Monoclinic Lu2Sc4Zn5Si from first principles

Lu2Sc4Zn5Si was modelled from Sc6Zn5Al (Cmmm) by replacing Al by Si, then replacing 33.3% of the Sc by Lu in an ordered pattern.

r2SCAN: meta-GGA DFT (VASP), gave the structure
PBEsol: plane-wave DFT (GPAW), relaxed for itself
MACE-MPA-0: machine-learned potential, relaxed for itself

Computing times, on virtual CPUs of a shared Intel Xeon server
Method | k-points | One run
r2SCAN (VASP) | 7×7×5 | not given
r2SCAN (GPAW) | 7×7×5 | 37 min on 8 CPUs
PBEsol (GPAW) | 7×7×5 | 12 min on 8 CPUs
MACE-MPA-0 | n/a | under 1 s on 1 CPU
One run is the wall time to compute the 12-atom cell from scratch, at fixed geometry with those k-points, plus any analysis of its bands, orbitals and charges, which differs between methods.

The density of states is a broadened average over interpolated bands, and can be 20% or more from the value at the Fermi level itself.

The crystal is monoclinic (C2/m). Its primitive cell in extended XYZ format, in Å:
12
Lattice="2.3773 -7.166 -0.0119 2.3773 7.166 0.0119 0 0.0111 6.7216" pbc="T T T"
Si 2.377 0.006 3.361
Sc 2.377 7.135 1.734
Sc 2.377 -7.124 4.988
Sc 2.377 -2.347 1.682
Sc 2.377 2.358 5.04
Lu 2.377 2.38 1.674
Lu 2.377 -2.369 5.048
Zn 2.377 0 0
Zn 2.377 -4.817 6.696
Zn 2.377 4.828 0.026
Zn 2.377 -4.661 3.36
Zn 2.377 4.672 3.362

At 0 K, MACE-MPA-0 finds no imaginary vibration in a supercell of 24 atoms. Its r2SCAN energy of mixing from Sc6Zn5Si and Lu6Zn5Si in the Cmmm structure is +9 meV/atom.

Property | r2SCAN | PBEsol | MACE-MPA-0
Formation energy (eV/atom) | −0.450 | −0.426 | −0.418
Volume per atom (Å³) | 19.08 | 18.47 | 19.22
Bulk modulus (GPa) | n/a | n/a | 67
Density of states within 0.4 eV of E_F (states/eV per atom) | 0.62 | 0.71 | n/a

It has no band gap in r2SCAN.